Relaxed structures: BaPtO3

In BaPtO3, every Ba atom was replaced by Ca or Pb. Each began in the structure of BaPtO3, and the atoms and the lattice relaxed within its symmetry.

BaPtO3 (Cmcm), relaxed in r2SCAN (VASP):
{"group": "Cmcm", "cell": {"a": 3.276, "b": 10.815, "c": 7.774}, "sites": [["Ba", "4c", 0, 0.2482, 0.75], ["O", "4c", 0, 0.0632, 0.25], ["O", "8f", 0, 0.3861, 0.0405], ["Pt", "4a", 0, 0, 0]]}

CaPtO3 (Cmcm), relaxed in r2SCAN (VASP):
{"group": "Cmcm", "cell": {"a": 3.151, "b": 9.91, "c": 7.374}, "sites": [["Ca", "4c", 0, 0.2494, 0.75], ["O", "4c", 0, 0.0831, 0.25], ["O", "8f", 0, 0.3718, 0.0471], ["Pt", "4a", 0, 0, 0]]}

PbPtO3 (Cmcm), relaxed in r2SCAN (VASP):
{"group": "Cmcm", "cell": {"a": 3.233, "b": 10.733, "c": 7.57}, "sites": [["O", "4c", 0, 0.07, 0.25], ["O", "8f", 0, 0.3833, 0.0339], ["Pb", "4c", 0, 0.265, 0.75], ["Pt", "4a", 0, 0, 0]]}

PbPtO3 (Cmcm), held on the lattice of BaPtO3, relaxed in r2SCAN (VASP):
{"group": "Cmcm", "cell": {"a": 3.276, "b": 10.815, "c": 7.774}, "sites": [["O", "4c", 0, 0.0657, 0.25], ["O", "8f", 0, 0.3845, 0.0285], ["Pb", "4c", 0, 0.2716, 0.75], ["Pt", "4a", 0, 0, 0]]}

PbPtO3 (Cmcm), held on the lattice of BaPtO3, relaxed in PBEsol (VASP):
{"group": "Cmcm", "cell": {"a": 3.264, "b": 10.7, "c": 7.705}, "sites": [["O", "4c", 0, 0.067, 0.25], ["O", "8f", 0, 0.3841, 0.0292], ["Pb", "4c", 0, 0.2685, 0.75], ["Pt", "4a", 0, 0, 0]]}
